Relaxed structures: LiCdSn

Films of LiCdSn with (11-20) faces were cut to different thicknesses. Each has the bulk's composition, and bare surfaces. The in-plane lattice was held at the bulk's, and all atoms relaxed.

LiCdSn (P63/mmc), relaxed in PBEsol (GPAW):
{"group": "P6_3/mmc", "cell": {"a": 4.825, "c": 6.491}, "sites": [["Cd", "2c", "1/3", "2/3", 0.25], ["Li", "2a", 0, 0, 0], ["Sn", "2d", "1/3", "2/3", 0.75]]}

The (11-20) surface of LiCdSn (P63/mmc), 4.8 Å film, relaxed in PBEsol (GPAW):
12
Lattice="6.4908 0 0 0 8.3564 0 0 0 15.4124" pbc="T T F"
Sn 1.623 1.3 6.355
Sn 4.868 7.056 6.355
Cd 4.868 1.528 6.539
Cd 1.623 6.828 6.539
Li 0 4.178 6.747
Li 3.245 4.178 6.747
Li 0 0 8.665
Li 3.245 0 8.665
Cd 1.623 2.65 8.874
Cd 4.868 5.706 8.874
Sn 4.868 2.878 9.058
Sn 1.623 5.478 9.058

The (11-20) surface of LiCdSn (P63/mmc), 7.2 Å film, relaxed in PBEsol (GPAW):
18
Lattice="6.4908 0 0 0 8.3564 0 0 0 17.8248" pbc="T T F"
Sn 1.623 1.472 6.266
Sn 4.868 6.885 6.266
Cd 4.868 1.367 6.479
Cd 1.623 6.989 6.479
Li 0 4.178 6.707
Li 3.245 4.178 6.707
Li 0 0 8.912
Li 3.245 0 8.912
Cd 1.623 2.546 8.912
Sn 4.868 2.913 8.912
Sn 1.623 5.444 8.912
Cd 4.868 5.81 8.912
Li 0 4.178 11.118
Li 3.245 4.178 11.118
Cd 4.868 1.367 11.346
Cd 1.623 6.989 11.346
Sn 1.623 1.472 11.559
Sn 4.868 6.885 11.559

The (11-20) surface of LiCdSn (P63/mmc), 9.6 Å film, relaxed in PBEsol (GPAW):
24
Lattice="6.4908 0 0 0 8.3564 0 0 0 20.2372" pbc="T T F"
Sn 1.623 1.408 6.321
Sn 4.868 6.948 6.321
Cd 4.868 1.401 6.451
Cd 1.623 6.956 6.451
Li 0 4.178 6.668
Li 3.245 4.178 6.668
Sn 4.868 2.984 8.833
Sn 1.623 5.373 8.833
Li 0 0 8.873
Li 3.245 0 8.873
Cd 1.623 2.544 8.934
Cd 4.868 5.813 8.934
Cd 4.868 1.635 11.304
Cd 1.623 6.722 11.304
Sn 1.623 1.194 11.404
Li 0 4.178 11.364
Li 3.245 4.178 11.364
Sn 4.868 7.162 11.404
Li 0 0 13.57
Li 3.245 0 13.57
Cd 1.623 2.778 13.786
Cd 4.868 5.579 13.786
Sn 4.868 2.77 13.916
Sn 1.623 5.587 13.916
